Relaxed structures: NaLiNb2O6

In NaLiNb2O6, every Na atom was replaced by K or Ag. Each began in the structure of NaLiNb2O6, and the atoms and the lattice relaxed within its symmetry.

AgLiNb2O6 (R3), relaxed in PBEsol (Quantum ESPRESSO):
{"group": "R3", "cell": {"a": 5.338, "c": 13.894}, "sites": [["Ag", "3a", 0, 0, 0.2526], ["Li", "3a", 0, 0, 0.7121], ["Nb", "3a", 0, 0, 0.0023], ["Nb", "3a", 0, 0, 0.4957], ["O", "9b", 0.001, 0.6118, 0.764], ["O", "9b", 0.0103, 0.4299, 0.2672]]}

AgLiNb2O6 (R3), held on the lattice of NaLiNb2O6, relaxed in PBEsol (Quantum ESPRESSO):
{"group": "R3", "cell": {"a": 5.33, "c": 13.799}, "sites": [["Ag", "3a", 0, 0, 0.2532], ["Li", "3a", 0, 0, 0.7132], ["Nb", "3a", 0, 0, 0.0024], ["Nb", "3a", 0, 0, 0.4956], ["O", "9b", 0.0015, 0.6144, 0.7638], ["O", "9b", 0.0105, 0.4292, 0.2669]]}
